Relaxed structures: WReS4

Hydrostatic pressure was applied to WReS4. The atoms and the lattice relaxed at each pressure.

WReS4 (P21/m), unstable to distortion according to a learned potential, relaxed in LDA (SIESTA):
{"group": "P2_1/m", "cell": {"a": 5.617, "b": 3.135, "c": 11.683, "beta": 97.32}, "sites": [["Re", "2e", 0.2017, 0.25, 0.5037], ["S", "2e", 0.0492, 0.25, 0.8854], ["S", "2e", 0.1129, 0.75, 0.6463], ["S", "2e", 0.394, 0.75, 0.389], ["S", "2e", 0.4554, 0.25, 0.1492], ["W", "2e", 0.3014, 0.75, 0.006]]}

WReS4 (P21/m), at 1 GPa, relaxed in r2SCAN+D3(BJ) (VASP):
{"group": "P2_1/m", "cell": {"a": 5.668, "b": 3.172, "c": 12.043, "beta": 97.18}, "sites": [["Re", "2e", 0.2009, 0.25, 0.5033], ["S", "2e", 0.0508, 0.25, 0.8894], ["S", "2e", 0.1131, 0.75, 0.6408], ["S", "2e", 0.3937, 0.75, 0.393], ["S", "2e", 0.4515, 0.25, 0.1445], ["W", "2e", 0.3033, 0.75, 0.0053]]}

WReS4 (P21/m), at 1 GPa, relaxed in rev-vdW-DF2 (VASP):
{"group": "P2_1/m", "cell": {"a": 5.683, "b": 3.168, "c": 12.019, "beta": 97.25}, "sites": [["Re", "2e", 0.2011, 0.25, 0.5036], ["S", "2e", 0.0494, 0.25, 0.8879], ["S", "2e", 0.1124, 0.75, 0.643], ["S", "2e", 0.3941, 0.75, 0.3915], ["S", "2e", 0.4536, 0.25, 0.1462], ["W", "2e", 0.3023, 0.75, 0.0055]]}

WReS4 (P21/m), at 1 GPa, relaxed in LDA (SIESTA):
{"group": "P2_1/m", "cell": {"a": 5.607, "b": 3.13, "c": 11.537, "beta": 97.56}, "sites": [["Re", "2e", 0.202, 0.25, 0.504], ["S", "2e", 0.048, 0.25, 0.8838], ["S", "2e", 0.1137, 0.75, 0.6482], ["S", "2e", 0.3929, 0.75, 0.3876], ["S", "2e", 0.4563, 0.25, 0.151], ["W", "2e", 0.3012, 0.75, 0.0059]]}

WReS4 (P21/m), at 2 GPa, relaxed in r2SCAN+D3(BJ) (VASP):
{"group": "P2_1/m", "cell": {"a": 5.657, "b": 3.166, "c": 11.874, "beta": 97.41}, "sites": [["Re", "2e", 0.201, 0.25, 0.5035], ["S", "2e", 0.0498, 0.25, 0.8877], ["S", "2e", 0.114, 0.75, 0.6429], ["S", "2e", 0.3927, 0.75, 0.3915], ["S", "2e", 0.4526, 0.25, 0.1464], ["W", "2e", 0.303, 0.75, 0.0053]]}

WReS4 (P21/m), at 2 GPa, relaxed in rev-vdW-DF2 (VASP):
{"group": "P2_1/m", "cell": {"a": 5.671, "b": 3.162, "c": 11.852, "beta": 97.46}, "sites": [["Re", "2e", 0.2013, 0.25, 0.5038], ["S", "2e", 0.0485, 0.25, 0.8862], ["S", "2e", 0.1131, 0.75, 0.6451], ["S", "2e", 0.3931, 0.75, 0.3899], ["S", "2e", 0.4546, 0.25, 0.1482], ["W", "2e", 0.302, 0.75, 0.0055]]}

WReS4 (P21/m), at 2 GPa, relaxed in LDA (SIESTA):
{"group": "P2_1/m", "cell": {"a": 5.598, "b": 3.124, "c": 11.427, "beta": 97.73}, "sites": [["Re", "2e", 0.2022, 0.25, 0.5041], ["S", "2e", 0.047, 0.25, 0.8826], ["S", "2e", 0.1142, 0.75, 0.6497], ["S", "2e", 0.3922, 0.75, 0.3864], ["S", "2e", 0.457, 0.25, 0.1523], ["W", "2e", 0.301, 0.75, 0.0059]]}

WReS4 (P21/m), at 3 GPa, relaxed in r2SCAN+D3(BJ) (VASP):
{"group": "P2_1/m", "cell": {"a": 5.647, "b": 3.161, "c": 11.737, "beta": 97.62}, "sites": [["Re", "2e", 0.2012, 0.25, 0.5037], ["S", "2e", 0.0488, 0.25, 0.8864], ["S", "2e", 0.1148, 0.75, 0.6446], ["S", "2e", 0.3918, 0.75, 0.3902], ["S", "2e", 0.4535, 0.25, 0.148], ["W", "2e", 0.3028, 0.75, 0.0053]]}

WReS4 (P21/m), at 3 GPa, relaxed in rev-vdW-DF2 (VASP):
{"group": "P2_1/m", "cell": {"a": 5.661, "b": 3.156, "c": 11.717, "beta": 97.68}, "sites": [["Re", "2e", 0.2015, 0.25, 0.504], ["S", "2e", 0.0474, 0.25, 0.8847], ["S", "2e", 0.1139, 0.75, 0.6468], ["S", "2e", 0.3921, 0.75, 0.3886], ["S", "2e", 0.4556, 0.25, 0.1498], ["W", "2e", 0.3018, 0.75, 0.0055]]}

WReS4 (P21/m), at 3 GPa, relaxed in LDA (SIESTA):
{"group": "P2_1/m", "cell": {"a": 5.589, "b": 3.118, "c": 11.33, "beta": 97.89}, "sites": [["Re", "2e", 0.2024, 0.25, 0.5043], ["S", "2e", 0.0461, 0.25, 0.8814], ["S", "2e", 0.1147, 0.75, 0.651], ["S", "2e", 0.3914, 0.75, 0.3854], ["S", "2e", 0.4577, 0.25, 0.1535], ["W", "2e", 0.3008, 0.75, 0.0058]]}
